Relaxed structures: Ru5Rh

Films of Ru5Rh with (010) faces were cut to different thicknesses. Each has the bulk's composition, and bare surfaces. Indices refer to the conventional cell of the ordered crystal (Cm). On the hexagonal axes of the simpler crystal in which Ru and Rh aren't told apart, (010) is of the type {11-20}. The in-plane lattice was held at the bulk's, and all atoms relaxed.

Ru5Rh (Cm), relaxed in r2SCAN:
{"group": "Cm", "cell": {"a": 9.746, "b": 2.702, "c": 6.339, "beta": 103.64}, "sites": [["Rh", "2a", 0.3872, 0, 0.2787], ["Ru", "2a", 0.0554, 0, 0.6158], ["Ru", "2a", 0.1639, 0.5, 0.3353], ["Ru", "2a", 0.22, 0.5, 0.9426], ["Ru", "2a", 0.3319, 0, 0.6685], ["Ru", "2a", 0.4998, 0.5, 0.9998]]}

Ru5Rh (Cm), relaxed in PBEsol:
{"group": "Cm", "cell": {"a": 9.708, "b": 2.689, "c": 6.312, "beta": 103.7}, "sites": [["Rh", "2a", 0.3873, 0, 0.2788], ["Ru", "2a", 0.0553, 0, 0.6155], ["Ru", "2a", 0.1641, 0.5, 0.3352], ["Ru", "2a", 0.2201, 0.5, 0.9429], ["Ru", "2a", 0.3319, 0, 0.6685], ["Ru", "2a", 0.4997, 0.5, 0.9999]]}

The (010) surface of Ru5Rh (Cm), 4.0 Å film, relaxed in r2SCAN:
18
Lattice="6.3389 0.0029 0 -2.3028 9.4708 0 0 0 15.6914" pbc="T T F"
Rh 4.241 0.968 6.546
Ru 1.811 1.721 6.607
Ru 1.266 4.101 6.635
Ru -1.069 4.873 6.638
Ru -1.543 7.302 6.627
Ru 2.455 7.972 6.637
Ru 0.089 0.117 7.846
Ru -0.383 2.536 7.846
Ru 3.579 3.182 7.846
Rh 2.989 5.625 7.846
Ru 0.664 6.498 7.846
Ru 0.171 8.928 7.846
Rh 4.241 0.968 9.145
Ru 1.811 1.721 9.085
Ru 1.266 4.101 9.056
Ru -1.069 4.873 9.053
Ru -1.543 7.302 9.064
Ru 2.455 7.972 9.054

The (010) surface of Ru5Rh (Cm), 4.0 Å film, relaxed in PBEsol:
18
Lattice="6.3123 -0.0007 0 -2.2985 9.4323 0 0 0 15.6914" pbc="T T F"
Rh 4.225 0.969 6.56
Ru 1.795 1.705 6.614
Ru 1.273 4.092 6.637
Ru -1.071 4.843 6.638
Ru -1.535 7.275 6.631
Ru 2.425 7.933 6.64
Ru 0.084 0.107 7.846
Ru -0.38 2.536 7.846
Ru 3.549 3.173 7.846
Rh 2.992 5.621 7.846
Ru 0.649 6.449 7.846
Ru 0.177 8.887 7.846
Rh 4.225 0.969 9.132
Ru 1.795 1.705 9.078
Ru 1.273 4.092 9.055
Ru -1.071 4.843 9.053
Ru -1.535 7.275 9.061
Ru 2.425 7.933 9.052

The (010) surface of Ru5Rh (Cm), 5.4 Å film, relaxed in r2SCAN:
24
Lattice="6.3389 0.0029 0 -2.3028 9.4708 0 0 0 17.0371" pbc="T T F"
Rh 4.257 1.001 6.547
Ru 1.761 1.694 6.65
Ru -1.046 4.858 6.622
Ru -1.537 7.314 6.625
Ru 1.325 4.137 6.656
Ru 2.417 7.961 6.654
Ru 0.046 0.085 7.84
Ru 3.518 3.178 7.845
Rh 3.091 5.703 7.829
Ru 0.624 6.408 7.829
Ru 0.188 8.895 7.819
Ru -0.355 2.607 7.854
Rh 4.242 0.967 9.208
Ru 1.775 1.673 9.208
Ru 1.339 4.159 9.218
Ru -1.105 4.82 9.197
Ru -1.507 7.342 9.183
Ru 2.367 7.913 9.192
Ru 0.105 0.122 10.415
Ru -0.386 2.579 10.412
Ru 3.569 3.225 10.383
Ru 0.609 6.43 10.388
Ru 0.173 8.872 10.381
Rh 3.106 5.736 10.49

The (010) surface of Ru5Rh (Cm), 5.4 Å film, relaxed in PBEsol:
24
Lattice="6.3123 -0.0007 0 -2.2985 9.4323 0 0 0 17.0371" pbc="T T F"
Rh 4.247 1.004 6.56
Ru 1.743 1.674 6.647
Ru -1.061 4.817 6.627
Ru -1.523 7.293 6.629
Ru 1.331 4.131 6.656
Ru 2.384 7.915 6.651
Ru 0.041 0.072 7.841
Ru 3.492 3.168 7.847
Rh 3.084 5.695 7.838
Ru 0.608 6.369 7.835
Ru 0.198 8.866 7.823
Ru -0.348 2.6 7.856
Rh 4.233 0.979 9.199
Ru 1.757 1.653 9.202
Ru 1.348 4.15 9.215
Ru -1.109 4.788 9.196
Ru -1.497 7.316 9.181
Ru 2.343 7.884 9.191
Ru 0.089 0.101 10.41
Ru -0.373 2.577 10.408
Ru 3.533 3.199 10.386
Ru 0.593 6.391 10.39
Ru 0.182 8.847 10.381
Rh 3.097 5.721 10.477

The (010) surface of Ru5Rh (Cm), 6.7 Å film, relaxed in r2SCAN:
30
Lattice="6.3389 0.0029 0 -2.3028 9.4708 0 0 0 18.3828" pbc="T T F"
Rh 4.287 1.043 6.585
Ru 1.703 1.656 6.61
Ru 1.356 4.134 6.622
Ru -1.072 4.805 6.619
Ru -1.485 7.363 6.601
Ru 2.379 7.938 6.631
Ru 0.048 0.051 7.822
Ru 3.51 3.209 7.843
Rh 3.102 5.736 7.801
Ru 0.61 6.404 7.827
Ru 0.224 8.924 7.828
Ru -0.342 2.601 7.853
Rh 4.279 1.031 9.191
Ru 1.702 1.63 9.191
Ru 1.379 4.177 9.191
Ru -1.146 4.773 9.191
Ru -1.459 7.379 9.191
Ru 2.327 7.879 9.191
Ru -0.342 2.601 10.53
Ru 3.51 3.209 10.54
Ru 0.048 0.051 10.56
Rh 3.102 5.736 10.581
Ru 0.61 6.404 10.556
Ru 0.224 8.924 10.554
Rh 4.287 1.043 11.798
Ru 1.703 1.656 11.773
Ru 1.356 4.134 11.761
Ru -1.072 4.805 11.764
Ru -1.485 7.363 11.782
Ru 2.379 7.938 11.752

The (010) surface of Ru5Rh (Cm), 6.7 Å film, relaxed in PBEsol:
30
Lattice="6.3123 -0.0007 0 -2.2985 9.4323 0 0 0 18.3828" pbc="T T F"
Rh 4.277 1.043 6.596
Ru 1.696 1.635 6.621
Ru 1.358 4.135 6.63
Ru -1.085 4.77 6.627
Ru -1.473 7.336 6.612
Ru 2.346 7.899 6.638
Ru 0.042 0.043 7.833
Ru 3.481 3.191 7.845
Rh 3.095 5.721 7.813
Ru 0.598 6.365 7.836
Ru 0.227 8.889 7.837
Ru -0.336 2.596 7.86
Rh 4.265 1.033 9.191
Ru 1.692 1.614 9.191
Ru 1.377 4.169 9.191
Ru -1.145 4.748 9.191
Ru -1.452 7.348 9.191
Ru 2.306 7.852 9.191
Ru 0.042 0.043 10.549
Ru -0.336 2.596 10.522
Ru 3.481 3.191 10.537
Ru 0.598 6.365 10.547
Ru 0.227 8.889 10.546
Rh 3.095 5.721 10.569
Ru 2.346 7.899 11.745
Rh 4.277 1.043 11.786
Ru 1.696 1.635 11.761
Ru 1.358 4.135 11.753
Ru -1.085 4.77 11.755
Ru -1.473 7.336 11.771

The (010) surface of Ru5Rh (Cm), 8.1 Å film, relaxed in r2SCAN:
36
Lattice="6.3389 0.0029 0 -2.3028 9.4708 0 0 0 19.7285" pbc="T T F"
Rh 4.308 1.06 6.566
Ru 1.688 1.652 6.601
Ru 1.353 4.166 6.607
Ru -1.094 4.764 6.607
Ru -1.474 7.367 6.584
Ru 2.37 7.917 6.621
Ru 0.043 0.036 7.819
Ru 3.494 3.212 7.83
Rh 3.108 5.741 7.835
Ru 0.606 6.401 7.835
Ru 0.226 8.931 7.806
Ru -0.337 2.595 7.887
Rh 4.294 1.048 9.159
Ru 1.714 1.606 9.19
Ru 1.397 4.191 9.163
Ru -1.131 4.765 9.168
Ru -1.44 7.398 9.164
Ru 2.306 7.911 9.182
Ru 3.458 3.176 10.547
Ru 0.563 6.341 10.539
Ru 0.02 0.029 10.56
Ru -0.289 2.662 10.564
Rh 3.143 5.783 10.569
Ru 0.245 8.927 10.565
Ru -1.488 7.33 11.841
Rh 4.259 1.005 11.894
Ru 1.757 1.666 11.894
Ru 1.378 4.195 11.922
Ru -1.108 4.771 11.909
Ru 2.342 7.948 11.898
Ru 0.058 0.028 13.122
Ru -0.322 2.631 13.144
Ru 3.521 3.181 13.108
Ru 0.537 6.387 13.128
Ru 0.201 8.901 13.121
Rh 3.157 5.795 13.162

The (010) surface of Ru5Rh (Cm), 8.1 Å film, relaxed in PBEsol:
36
Lattice="6.3123 -0.0007 0 -2.2985 9.4323 0 0 0 19.7285" pbc="T T F"
Rh 4.296 1.059 6.581
Ru 1.677 1.629 6.613
Ru 1.357 4.164 6.618
Ru -1.103 4.736 6.615
Ru -1.46 7.34 6.599
Ru 2.337 7.877 6.629
Ru 0.036 0.028 7.836
Ru 3.467 3.193 7.84
Rh 3.101 5.725 7.847
Ru 0.595 6.361 7.848
Ru 0.23 8.896 7.82
Ru -0.33 2.594 7.89
Rh 4.278 1.047 9.17
Ru 1.704 1.594 9.191
Ru 1.393 4.18 9.173
Ru -1.134 4.74 9.178
Ru -1.437 7.363 9.173
Ru 2.289 7.88 9.187
Ru 3.438 3.164 10.542
Ru 0.555 6.31 10.537
Ru 0.015 0.024 10.551
Ru -0.288 2.647 10.555
Rh 3.129 5.763 10.559
Ru 0.243 8.896 10.556
Ru -1.48 7.31 11.839
Rh 4.25 1.009 11.882
Ru 1.744 1.645 11.881
Ru 1.379 4.18 11.908
Ru -1.113 4.744 11.893
Ru 2.318 7.909 11.888
Ru 0.046 0.02 13.113
Ru -0.311 2.624 13.13
Ru 3.487 3.161 13.1
Rh 3.146 5.775 13.147
Ru 0.528 6.345 13.116
Ru 0.208 8.88 13.111
